Crystal record: Co8Al (I4/mmm)

Co8Al was built from Fe8Al (I4/mmm) by replacing Fe by Cr, then replacing Cr by Co.

Method
PBEsol: plane-wave DFT (VASP), gave the structure
PET-OMat-S: machine-learned potential, relaxed for itself
r2SCAN: meta-GGA DFT (VASP), at the PBEsol geometry

Computing times, on virtual CPUs of a shared Intel Xeon server
Method | k-points | One run
PBEsol (VASP) | 12×12×12 | not given
r2SCAN (VASP) | 12×12×12 | not given
PET-OMat-S | n/a | under 1 s on 1 CPU
PBEsol+DMFT (w2dynamics) | 10×10×10 | 11 min on 8 CPUs
One run is the wall time to compute the 9-atom cell from scratch, at fixed geometry with those k-points, plus any analysis of its bands, orbitals and charges, which differs between methods. DMFT's k-points and times are for primitive cells, which can have fewer atoms, and one run covers its bands and all the iterations of its loop.

The cell's proportions changed by 42% as it relaxed. The density of states is a broadened average over interpolated bands, and can be 20% or more from the value at the Fermi level itself. Bulk Co8Al was computed with parallel spins. At its relaxed geometry under PBEsol, one antiparallel start ends about 135 meV per magnetic atom higher, and no other order was tried.

Structure
data_Co8Al
_symmetry_space_group_name_H-M 'I4/mmm'
_symmetry_Int_Tables_number 139
_cell_length_a 7.406
_cell_length_b 7.406
_cell_length_c 3.478
_cell_angle_alpha 90
_cell_angle_beta 90
_cell_angle_gamma 90
loop_
_atom_site_label
_atom_site_fract_x
_atom_site_fract_y
_atom_site_fract_z
Al1 0 0 0
Co1 0.3276 0.3276 0
Co2 0 0.3395 0

Properties
Property | PBEsol | PET-OMat-S | r2SCAN
Formation energy (eV/atom) | −0.096 | −0.091 | n/a
Spin moment per atom (μB) | 1.26 | n/a | 1.50
Volume per atom (Å³) | 10.60 | 11.08 | n/a
Bulk modulus (GPa) | n/a | 165 | n/a
Density of states at E_F (states/eV per atom) | 1.00 | n/a | 0.61

It has no band gap in PBEsol, and the states at the Fermi level are mainly Co d. Dynamical mean-field theory (PBEsol+DMFT in w2dynamics; U = 7.3 eV and J = 0.88 eV on Co d) describes the paramagnet at 600 K. Such results depend on U and J. The paramagnet is a Fermi liquid. It has a mass enhancement of 2.0 and no large unscreened d moment.

Stability
At 0 K, PET-OMat-S finds no imaginary vibration in a supercell of 72 atoms.